Relaxed structures: K3P

Films of K3P were cut with (0001), (10-10) or (10-11) faces. Each has the bulk's composition, and bare surfaces. The in-plane lattice was held at the bulk's, and all atoms relaxed.

The (10-10) surface of K3P (P63/mmc), 9.9 Å film, relaxed in PBE (VASP):
16
Lattice="5.7384 0 0 0 10.1427 0 0 0 21.2794" pbc="T T F"
K 0 5.09 5.294
K 0 10.124 5.294
P 0 2.536 6.787
K 2.869 2.536 7.88
K 2.869 7.607 8.371
K 0 0.691 9.56
K 0 4.38 9.56
P 0 7.607 10.019
P 2.869 2.536 11.261
K 2.869 5.763 11.719
K 2.869 9.451 11.719
K 0 2.536 12.908
K 0 7.607 13.399
P 2.869 7.607 14.492
K 2.869 0.018 15.985
K 2.869 5.053 15.985

The (10-11) surface of K3P (P63/mmc), 8.9 Å film, relaxed in PBE (VASP):
16
Lattice="5.7384 0 0 -2.8692 11.2947 0 0 0 21.178" pbc="T T F"
K 2.869 10.192 5.901
K 2.869 1.995 6.928
K 0 6.18 7.018
P 0 9.716 7.478
K 2.869 8.166 8.621
P 2.869 4.823 8.68
K 0 3.101 9.461
K 0 11.2 10.343
K 0 6.657 10.835
K 2.869 3.462 11.717
P 0 1.739 12.498
K 2.869 9.691 12.557
P 0 8.141 13.7
K 2.869 0.382 14.161
K 0 4.567 14.25
K 2.869 7.665 15.277
